Crystal record: Sc9Bi3CN2 (P-3m1)

Sc9Bi3CN2 was built from Sc3InN (Pm-3m) by replacing In by Bi, then replacing 33.3% of the N by C in an ordered pattern.

How was it computed?
r2SCAN: meta-GGA DFT (our DFT code), gave the structure
HSE06: hybrid DFT (our DFT code), relaxed for itself
PBEsol: plane-wave DFT (our DFT code), relaxed for itself

Computing times, on virtual CPUs of a shared AMD EPYC server
Method | k-points | One run
r2SCAN (our DFT code) | 6×6×4 | 74 s on 1 CPU
r2SCAN (VASP) | 6×6×4 | not given
PBEsol (our DFT code) | 6×6×4 | 46 s on 1 CPU
r2SCAN+SOC (our DFT code) | 6×6×4 | 2.4 min on 4 CPUs
TM (VASP) | 6×6×4 | not given
HSE06 (our DFT code) | 6×6×4 | 2.9 min on 8 CPUs
HSEsol (our DFT code) | 6×6×4 | 2.8 min on 8 CPUs
One run is the wall time to compute the 15-atom cell from scratch, at fixed geometry with those k-points, plus any analysis of its bands, orbitals and charges, which differs between methods.

The formation energy's elemental references include diamond-cubic C. HSE06 tends to make a metal's bands too wide and its moments too large, so a GGA is often nearer to measurement. The density of states is a broadened average over interpolated bands, and can be 20% or more from the value at the Fermi level itself.

Where are the atoms?
The crystal is trigonal (P-3m1). Its primitive cell in extended XYZ format, in Å:
15
Lattice="-4.5118 4.5118 0 0 -4.5118 4.5118 4.5109 4.5109 4.5109" pbc="T T T"
C 2.255 2.255 2.255
N 2.269 2.269 6.781
N -2.27 2.242 2.242
Sc -0.011 2.253 2.253
Sc 0.01 2.258 6.769
Sc 0 -2.256 2.256
Sc -2.259 4.501 2.253
Sc 2.258 0.01 6.769
Sc -2.256 0 2.256
Sc -2.259 2.253 4.501
Sc 2.258 2.258 4.522
Sc -2.256 2.256 0
Bi 0 0 0
Bi -0.001 -0.001 4.511
Bi 0 4.512 4.512

What is known of its stability?
At 0 K, PBEsol finds no imaginary vibration at the zone centre, though the machine-learned potential PET-OMat-S finds it unstable, with imaginary vibration in a supercell of 60 atoms (down to 34i cm⁻¹).

What does the calculation predict?
Formation energy (eV/atom): r2SCAN gives −1.027, HSE06 gives −0.957, PBEsol gives −0.998
Volume per atom (Å³): r2SCAN gives 18.37, HSE06 gives 18.24, PBEsol gives 17.88
Bulk modulus (GPa): PBEsol gives 106
Density of states within 0.4 eV of E_F (states/eV per atom): r2SCAN gives 0.78, HSE06 gives 0.63, PBEsol gives 0.79

It has no band gap in r2SCAN, and the states at the Fermi level are mainly Sc d. It has none in HSE06 or HSEsol either.